Computed properties of AlBiTe (Cmc21)

AlBiTe was built from AlBiSe (Cmc21) by replacing Se by Te.

VASP relaxed the cell in r2SCAN, with PBE PAW potentials (Al, Te, Bi_d), a 450 eV cutoff, Gaussian smearing of 0.1 eV. A copy was also relaxed with PBEsol (GPAW) and the machine-learned potential PET-OMat-S.

Computing times, on virtual CPUs of a shared Intel Xeon server
Method | k-points | One run
r2SCAN (VASP) | 11×7×11 | not given
r2SCAN (GPAW) | 11×7×11 | 8.9 min on 8 CPUs
PBEsol (GPAW) | 11×7×11 | 3.1 min on 6 CPUs
rSCAN (VASP) | 11×7×11 | not given
OFR2 (VASP) | 11×7×11 | not given
HSE06 (VASP) | 10×6×10 | not given
PET-OMat-S | n/a | under 1 s on 1 CPU
One run is the wall time to compute the 6-atom cell from scratch, at fixed geometry with those k-points, plus any analysis of its bands, orbitals and charges, which differs between methods. HSE06 (VASP) takes its exact exchange from every second k-point along each axis.

A machine-learned potential finds that this structure, once disturbed, distorts and gains at least 86 meV per atom. The density of states is a broadened average over interpolated bands, and can be 20% or more from the value at the Fermi level itself.

The crystal is orthorhombic (Cmc21). Its primitive cell in extended XYZ format, in Å:
6
Lattice="3.8254 0 0 0 0 6.4206 1.9127 -8.2653 0" pbc="T T T"
Al 1.913 -5.149 3.492
Al 3.825 -3.117 0.282
Te 1.913 -4.839 6.169
Te 3.825 -3.426 2.958
Bi 1.913 -7.903 3.138
Bi 3.825 -0.363 6.349

Method | Formation energy (eV/atom) | Volume per atom (Å³) | Density of states at E_F (states/eV per atom)
r2SCAN | −0.152 | 33.83 | 0.20
PBEsol | −0.068 | 32.06 | 0.21
PET-OMat-S | −0.090 | 34.66 | n/a

It has no band gap in r2SCAN, and the states at the Fermi level are mainly Bi p. It has none in HSE06 either.

At 0 K, PET-OMat-S finds a vibration that is very soft or unstable.